Relaxed structures: SbTe

Films of SbTe with (10-10) faces were cut to different thicknesses. Each has the bulk's composition, and bare surfaces. The in-plane lattice was held at the bulk's, and all atoms relaxed.

The (10-10) surface of SbTe (P-3m1), 5.0 Å film, relaxed in PBEsol (VASP):
16
Lattice="4.2965 0 0 0 23.3302 0 0 0 16.7198" pbc="T T F"
Sb 2.148 4.081 6.122
Te 0 5.976 6.098
Te 2.148 13.598 6.443
Te 2.148 8.443 6.769
Sb 2.148 17.728 6.834
Sb 0 15.579 7.33
Sb 0 10.831 7.707
Te 0 19.479 7.744
Te 2.148 3.851 8.976
Sb 2.148 12.499 9.013
Sb 2.148 7.751 9.39
Sb 0 5.602 9.886
Te 0 14.887 9.951
Te 0 9.732 10.277
Te 2.148 17.355 10.622
Sb 0 19.249 10.598

The (10-10) surface of SbTe (P-3m1), 8.7 Å film, relaxed in PBEsol (VASP):
28
Lattice="4.2965 0 0 0 23.3302 0 0 0 20.4397" pbc="T T F"
Te 2.148 9.108 5.559
Sb 2.148 3.003 6.784
Te 2.148 14.508 6.908
Sb 0 10.995 7.037
Sb 2.148 18.397 7.214
Te 0 4.959 7.285
Te 0 20.422 7.492
Sb 2.148 7.601 7.783
Sb 0 15.966 8.222
Sb 2.148 12.182 8.755
Te 2.148 1.568 9.209
Te 0 9.222 9.233
Te 2.148 17.681 9.949
Sb 0 3.537 10.042
Sb 0 19.794 10.398
Te 2.148 5.649 10.491
Te 0 14.108 11.207
Te 2.148 21.763 11.231
Sb 2.148 11.148 11.684
Sb 0 7.364 12.218
Sb 2.148 15.729 12.656
Te 0 2.908 12.948
Sb 2.148 4.933 13.225
Te 0 18.371 13.155
Sb 0 12.336 13.403
Te 2.148 8.822 13.532
Sb 2.148 20.327 13.655
Te 2.148 14.222 14.881

The (10-10) surface of SbTe (P-3m1), 12.4 Å film, relaxed in PBEsol (VASP):
40
Lattice="4.2965 0 0 0 23.3302 0 0 0 24.1595" pbc="T T F"
Te 2.148 8.911 6.083
Sb 2.148 3.161 6.8
Te 2.148 14.724 6.851
Sb 2.148 19.698 7.073
Sb 0 10.99 7.266
Te 0 4.868 7.676
Te 0 21.491 7.765
Sb 0 16.364 7.944
Sb 2.148 7.531 8.401
Sb 2.148 12.416 8.772
Te 2.148 1.286 8.898
Te 2.148 18.136 9.516
Te 0 9.209 9.602
Sb 0 3.02 10.216
Te 0 14.621 10.587
Sb 0 20.107 10.587
Te 2.148 4.973 11.16
Sb 2.148 10.973 11.418
Te 2.148 22.002 11.522
Sb 2.148 16.092 11.972
Sb 0 7.238 12.187
Te 0 1.328 12.638
Sb 0 12.358 12.741
Te 0 18.357 13
Sb 2.148 3.224 13.573
Te 2.148 8.71 13.572
Sb 2.148 20.31 13.943
Te 0 5.194 14.643
Te 2.148 14.122 14.558
Te 0 22.045 15.262
Sb 0 10.915 15.387
Sb 0 15.799 15.759
Sb 2.148 6.966 16.215
Te 2.148 1.84 16.395
Te 2.148 18.462 16.483
Sb 2.148 12.34 16.894
Sb 0 3.633 17.086
Te 0 8.606 17.309
Sb 0 20.169 17.359
Te 0 14.419 18.076
